Relaxed structures: Ti3PtSi4

A uniaxial stress strained Ti3PtSi4 along [001]. Positive strain is tensile. Indices refer to the conventional cell of the ordered crystal (Pm). The atoms and the rest of the lattice relaxed, so that the only stress is the imposed one.

Ti3PtSi4 (Pm), -0.75% uniaxial strain along [001], relaxed in r2SCAN (VASP):
{"group": "Pm", "cell": {"a": 4.932, "b": 3.722, "c": 6.411, "beta": 91.29}, "sites": [["Pt", "1a", 0.6183, 0, 0.3457], ["Si", "1a", 0.143, 0, 0.4468], ["Si", "1a", 0.36, 0, 0.9499], ["Si", "1b", 0.6453, 0.5, 0.0564], ["Si", "1b", 0.8505, 0.5, 0.5359], ["Ti", "1a", 0.8808, 0, 0.8142], ["Ti", "1b", 0.1415, 0.5, 0.1727], ["Ti", "1b", 0.3606, 0.5, 0.6785]]}

Ti3PtSi4 (Pm), -0.75% uniaxial strain along [001], relaxed in PBEsol (VASP):
{"group": "Pm", "cell": {"a": 4.935, "b": 3.728, "c": 6.281, "beta": 91.76}, "sites": [["Pt", "1a", 0.6156, 0, 0.3428], ["Si", "1a", 0.1431, 0, 0.4484], ["Si", "1a", 0.3587, 0, 0.9502], ["Si", "1b", 0.6488, 0.5, 0.0556], ["Si", "1b", 0.8496, 0.5, 0.5358], ["Ti", "1a", 0.8779, 0, 0.8162], ["Ti", "1b", 0.1444, 0.5, 0.1738], ["Ti", "1b", 0.362, 0.5, 0.6772]]}

Ti3PtSi4 (Pm), +0.75% uniaxial strain along [001], relaxed in r2SCAN (VASP):
{"group": "Pm", "cell": {"a": 4.912, "b": 3.702, "c": 6.508, "beta": 91.03}, "sites": [["Pt", "1a", 0.62, 0, 0.3485], ["Si", "1a", 0.1441, 0, 0.4465], ["Si", "1a", 0.3585, 0, 0.9493], ["Si", "1b", 0.6448, 0.5, 0.0562], ["Si", "1b", 0.8509, 0.5, 0.5359], ["Ti", "1a", 0.8806, 0, 0.8111], ["Ti", "1b", 0.1408, 0.5, 0.1724], ["Ti", "1b", 0.3604, 0.5, 0.68]]}

Ti3PtSi4 (Pm), +0.75% uniaxial strain along [001], relaxed in PBEsol (VASP):
{"group": "Pm", "cell": {"a": 4.913, "b": 3.706, "c": 6.376, "beta": 91.52}, "sites": [["Pt", "1a", 0.6171, 0, 0.3437], ["Si", "1a", 0.1442, 0, 0.4484], ["Si", "1a", 0.3574, 0, 0.9503], ["Si", "1b", 0.6483, 0.5, 0.0551], ["Si", "1b", 0.8495, 0.5, 0.5358], ["Ti", "1a", 0.8781, 0, 0.8135], ["Ti", "1b", 0.1434, 0.5, 0.174], ["Ti", "1b", 0.362, 0.5, 0.6791]]}

Ti3PtSi4 (Pm), +1.5% uniaxial strain along [001], relaxed in r2SCAN (VASP):
{"group": "Pm", "cell": {"a": 4.902, "b": 3.693, "c": 6.557, "beta": 90.89}, "sites": [["Pt", "1a", 0.6211, 0, 0.3502], ["Si", "1a", 0.1445, 0, 0.4463], ["Si", "1a", 0.3578, 0, 0.9488], ["Si", "1b", 0.6443, 0.5, 0.0562], ["Si", "1b", 0.851, 0.5, 0.536], ["Ti", "1a", 0.8805, 0, 0.8098], ["Ti", "1b", 0.1404, 0.5, 0.1722], ["Ti", "1b", 0.3602, 0.5, 0.6805]]}

Ti3PtSi4 (Pm), +1.5% uniaxial strain along [001], relaxed in PBEsol (VASP):
{"group": "Pm", "cell": {"a": 4.903, "b": 3.696, "c": 6.424, "beta": 91.41}, "sites": [["Pt", "1a", 0.6179, 0, 0.3445], ["Si", "1a", 0.1447, 0, 0.4483], ["Si", "1a", 0.3567, 0, 0.9502], ["Si", "1b", 0.6481, 0.5, 0.0549], ["Si", "1b", 0.8495, 0.5, 0.5358], ["Ti", "1a", 0.8782, 0, 0.8121], ["Ti", "1b", 0.1429, 0.5, 0.1741], ["Ti", "1b", 0.362, 0.5, 0.68]]}

Ti3PtSi4 (Pm), +1.5% uniaxial strain along [001], other dimensions held, relaxed in r2SCAN (VASP):
{"group": "Pm", "cell": {"a": 4.922, "b": 3.712, "c": 6.557, "beta": 91.18}, "sites": [["Pt", "1a", 0.6198, 0, 0.3513], ["Si", "1a", 0.1437, 0, 0.4461], ["Si", "1a", 0.3586, 0, 0.9489], ["Si", "1b", 0.6449, 0.5, 0.0567], ["Si", "1b", 0.8506, 0.5, 0.5354], ["Ti", "1a", 0.8806, 0, 0.8093], ["Ti", "1b", 0.1419, 0.5, 0.1721], ["Ti", "1b", 0.3599, 0.5, 0.6802]]}

Ti3PtSi4 (Pm), +1.5% uniaxial strain along [001], other dimensions held, relaxed in PBEsol (VASP):
{"group": "Pm", "cell": {"a": 4.924, "b": 3.717, "c": 6.424, "beta": 91.67}, "sites": [["Pt", "1a", 0.6166, 0, 0.3455], ["Si", "1a", 0.1438, 0, 0.4481], ["Si", "1a", 0.3575, 0, 0.9503], ["Si", "1b", 0.6487, 0.5, 0.0557], ["Si", "1b", 0.849, 0.5, 0.5351], ["Ti", "1a", 0.8782, 0, 0.8118], ["Ti", "1b", 0.1446, 0.5, 0.1741], ["Ti", "1b", 0.3615, 0.5, 0.6796]]}
